Relaxed structures: Sr3GeSe4

One point defect at a time was put into Sr3GeSe4: Sr vacancy (site 1 of 2); Sr vacancy (site 2 of 2). The perfect cell has 32 atoms. Its lattice was held, and the atoms relaxed.

A neutral Sr vacancy (site 1 of 2) in Sr3GeSe4 (Pmn21), 32-atom cell, relaxed in HSE06:
31
Lattice="0 6.2265 6.2273 0 -6.2265 6.2273 12.3382 0 0" pbc="T T T"
Ge 0 -1.33 2.838
Sr 6.169 -1.667 2.958
Se 3.066 -1.535 3.101
Se 9.272 -1.535 3.101
Se 0 1.166 3.117
Sr 2.98 1.575 3.118
Sr 9.358 1.575 3.118
Se 6.169 1.466 3.285
Ge 6.169 0.983 5.615
Ge 6.169 -4.845 6.007
Se 6.169 -1.349 6.091
Se 3.172 -4.61 6.247
Se 9.166 -4.61 6.247
Sr 2.969 -1.513 6.225
Sr 9.369 -1.513 6.225
Sr 3.035 4.766 6.222
Sr 9.303 4.766 6.222
Se 6.169 5.103 6.16
Sr 0 -4.704 6.269
Se 3.982 1.658 6.293
Se 8.356 1.658 6.293
Se 0 -1.573 6.648
Se 0 4.671 6.575
Ge 0 -1.347 9.153
Se 3.083 -1.545 9.326
Sr 6.169 -1.504 9.344
Se 9.255 -1.545 9.326
Se 0 1.15 9.366
Sr 3.022 1.567 9.4
Sr 9.317 1.567 9.4
Se 6.169 1.534 9.732

A neutral Sr vacancy (site 1 of 2) in Sr3GeSe4 (Pmn21), 32-atom cell, relaxed in PBEsol:
31
Lattice="0 6.1443 6.1451 0 -6.1443 6.1451 12.165 0 0" pbc="T T T"
Ge 0 -1.334 2.814
Sr 6.083 -1.648 2.913
Se 3 -1.509 3.064
Se 9.165 -1.509 3.064
Se 0 1.181 3.101
Sr 2.938 1.562 3.094
Sr 9.227 1.562 3.094
Se 6.083 1.45 3.176
Ge 6.083 0.95 5.522
Ge 6.083 -4.763 5.949
Se 6.083 -1.397 6.011
Sr 2.926 -1.478 6.146
Sr 9.239 -1.478 6.146
Sr 2.994 4.703 6.142
Sr 9.171 4.703 6.142
Se 6.083 5.007 6.075
Sr 0 -4.649 6.195
Se 3.149 -4.541 6.176
Se 9.016 -4.541 6.176
Se 3.897 1.638 6.212
Se 8.268 1.638 6.212
Se 0 4.582 6.448
Se 0 -1.565 6.53
Ge 0 -1.343 9.055
Se 3.015 -1.516 9.208
Sr 6.083 -1.487 9.212
Se 9.15 -1.516 9.208
Se 0 1.175 9.251
Sr 2.979 1.554 9.278
Sr 9.186 1.554 9.278
Se 6.083 1.515 9.578

A neutral Sr vacancy (site 1 of 2) in Sr3GeSe4 (Pmn21), 32-atom cell, relaxed in r2SCAN:
31
Lattice="0 6.2285 6.2292 0 -6.2285 6.2292 12.3548 0 0" pbc="T T T"
Ge 0 -1.327 2.841
Sr 6.177 -1.668 2.961
Se 3.078 -1.535 3.106
Se 9.277 -1.535 3.106
Se 0 1.172 3.124
Sr 2.984 1.577 3.126
Sr 9.371 1.577 3.126
Se 6.177 1.468 3.283
Ge 6.177 0.981 5.617
Ge 6.177 -4.86 6
Se 6.177 -1.354 6.097
Sr 2.976 -1.511 6.228
Sr 9.379 -1.511 6.228
Sr 3.038 4.761 6.226
Sr 9.317 4.761 6.226
Se 6.177 5.091 6.162
Sr 0 -4.702 6.269
Se 3.168 -4.612 6.252
Se 9.187 -4.612 6.252
Se 3.982 1.659 6.298
Se 8.373 1.659 6.298
Se 0 -1.565 6.637
Se 0 4.667 6.578
Ge 0 -1.336 9.143
Se 3.092 -1.545 9.332
Sr 6.177 -1.512 9.343
Se 9.262 -1.545 9.332
Se 0 1.162 9.361
Sr 3.026 1.57 9.4
Sr 9.329 1.57 9.4
Se 6.177 1.531 9.725

A neutral Sr vacancy (site 2 of 2) in Sr3GeSe4 (Pmn21), 32-atom cell, relaxed in HSE06:
31
Lattice="0 6.2265 6.2273 0 -6.2265 6.2273 12.3382 0 0" pbc="T T T"
Ge 0.211 -1.382 2.943
Sr 6.047 -1.627 2.998
Se 2.877 -1.577 3.143
Se 9.102 -1.571 3.116
Sr 9.191 1.538 3.068
Se 12.261 1.136 3.15
Se 6.029 1.48 3.316
Ge 6.062 1.008 5.606
Sr 0.575 1.562 6.049
Ge 5.857 -4.809 6.069
Se 6.133 -1.324 6.132
Se 3.219 -4.633 6.242
Se 9.394 -4.62 6.237
Sr 9.286 -1.571 6.231
Sr 9.218 4.782 6.233
Se 6.107 5.133 6.203
Sr 0.095 -4.692 6.336
Sr 3.086 -1.603 6.267
Se 8.276 1.666 6.325
Sr 3.099 4.813 6.294
Se 3.876 1.667 6.434
Se 0.074 -1.454 6.513
Se 0.039 4.597 6.554
Ge 0.288 -1.267 9.099
Se 0.033 1.275 9.167
Se 9.098 -1.569 9.333
Se 2.903 -1.463 9.35
Sr 6.046 -1.549 9.388
Sr 9.214 1.551 9.431
Sr 3.089 1.578 9.461
Se 6.119 1.545 9.803

A neutral Sr vacancy (site 2 of 2) in Sr3GeSe4 (Pmn21), 32-atom cell, relaxed in PBEsol:
31
Lattice="0 6.1443 6.1451 0 -6.1443 6.1451 12.165 0 0" pbc="T T T"
Ge 0.17 -1.351 2.912
Sr 5.972 -1.625 2.956
Sr 9.063 1.53 3.033
Se 2.84 -1.549 3.129
Se 9.022 -1.541 3.067
Se 12.091 1.184 3.098
Se 5.923 1.455 3.193
Ge 5.967 0.972 5.498
Ge 5.813 -4.741 6.017
Sr 0.578 1.55 5.972
Sr 9.162 -1.526 6.141
Se 6.057 -1.374 6.053
Sr 9.103 4.713 6.141
Se 6.042 5.027 6.121
Sr 0.077 -4.618 6.229
Se 3.178 -4.566 6.219
Se 9.207 -4.551 6.15
Sr 3.037 -1.571 6.209
Se 8.186 1.644 6.226
Sr 3.055 4.746 6.233
Se 0.055 -1.439 6.395
Se 3.789 1.639 6.369
Se 0.026 4.548 6.425
Ge 0.24 -1.266 9.005
Se 0.022 1.302 9.063
Se 9.017 -1.538 9.203
Se 2.857 -1.479 9.263
Sr 5.968 -1.537 9.257
Sr 9.097 1.538 9.289
Sr 3.042 1.547 9.372
Se 6.049 1.516 9.657

A neutral Sr vacancy (site 2 of 2) in Sr3GeSe4 (Pmn21), 32-atom cell, relaxed in r2SCAN:
31
Lattice="0 6.2285 6.2292 0 -6.2285 6.2292 12.3548 0 0" pbc="T T T"
Ge 0.226 -1.364 2.94
Sr 6.055 -1.626 3.002
Se 2.89 -1.57 3.146
Se 9.109 -1.567 3.12
Se 12.288 1.154 3.149
Sr 9.208 1.543 3.073
Se 6.033 1.483 3.314
Ge 6.071 1.006 5.605
Ge 5.851 -4.822 6.064
Se 6.142 -1.33 6.14
Sr 0.573 1.567 6.055
Se 9.406 -4.62 6.241
Sr 9.3 -1.567 6.236
Sr 9.232 4.781 6.238
Se 6.115 5.121 6.205
Sr 0.092 -4.689 6.328
Se 3.218 -4.638 6.251
Sr 3.09 -1.6 6.27
Se 8.3 1.667 6.327
Sr 3.101 4.803 6.294
Se 3.86 1.66 6.427
Se 0.074 -1.458 6.515
Se 0.038 4.603 6.552
Ge 0.296 -1.272 9.104
Se 0.032 1.276 9.18
Se 9.107 -1.568 9.339
Sr 6.054 -1.555 9.387
Se 2.912 -1.474 9.357
Sr 9.229 1.555 9.433
Sr 3.091 1.578 9.462
Se 6.124 1.544 9.796
